Computed properties of Ca2Bi2SbPO8 (Cm)

This crystal was derived from CaBi2O4 (C2/m) by making a 2 + 2 superlattice of Bi and Sb (001) planes (on the ordered crystal's own axes), then replacing 50% of the Sb by P in an ordered pattern.

The geometry is from r2SCAN (VASP, 520 eV cutoff) under symmetry constraints. Single-point runs followed with G0W0@HSE06 (VASP).

Computing times, on virtual CPUs of a shared Intel Xeon server
Method | k-points | One run
r2SCAN (VASP) | 7×7×7 | 3.2 min on 16 CPUs
mBJ (VASP) | 7×7×7 | 8.3 min on 6 CPUs
HSE06 (VASP) | 4×4×4 | 41 min on 16 CPUs
G0W0@HSE06 (VASP) | 3×3×3 | 2.3 h on 16 CPUs
evGW0@r2SCAN (VASP) | 3×3×3 | 89 min on 16 CPUs
One run is the wall time to compute the 14-atom cell from scratch, at fixed geometry with those k-points, plus any analysis of its bands, orbitals and charges, which differs between methods.

A machine-learned potential finds that this structure, once disturbed, distorts and gains at least 103 meV per atom. The G0W0@HSE06 k-mesh misses a band edge, which was reached by a step of 0.08 eV along the r2SCAN bands. Spin-orbit coupling is left out of the properties listed below, though the crystal holds Bi and Sb. The formation energy's elemental references include orthorhombic P.

The crystal is monoclinic (Cm). Its primitive cell in extended XYZ format, in Å:
14
Lattice="1.0223 -3.2748 0 -5.8834 -0.0396 0.0234 -0.109 -1.831 -12.4484" pbc="T T T"
O -4.054 -4.859 -10.55
O -1.217 -2.177 -4.133
O -3.693 -2.95 -8.168
O -1.397 -0.436 -2.117
O -1.372 -4.022 -12.277
O -4.08 -1.274 -6.277
O -0.144 -3.639 -6.123
O -4.041 -1.261 -0.378
Ca -0.257 -0.08 -0.067
Ca -2.013 -2.425 -6.406
P -4.883 -1.524 -7.557
Bi -2.224 -2.491 -1.693
Bi -3.321 -2.834 -10.793
Sb 0.391 -3.472 -4.225

At 0 K, the machine-learned potential SevenNet-l3i5 finds it unstable, with imaginary vibration at the zone centre (down to 516i cm⁻¹).

Method | Band gap (eV) | Formation energy (eV/atom) | Volume per atom (Å³) | Harmonic-mean electron mass (m_e)
r2SCAN | 2.35 | −1.878 | 17.17 | 0.958
G0W0@HSE06 | 3.80 | n/a | n/a | n/a

In r2SCAN the gap is indirect; the valence edge is mainly O p. The self-consistent evGW0@r2SCAN in the program VASP gives a band gap of 3.59 eV.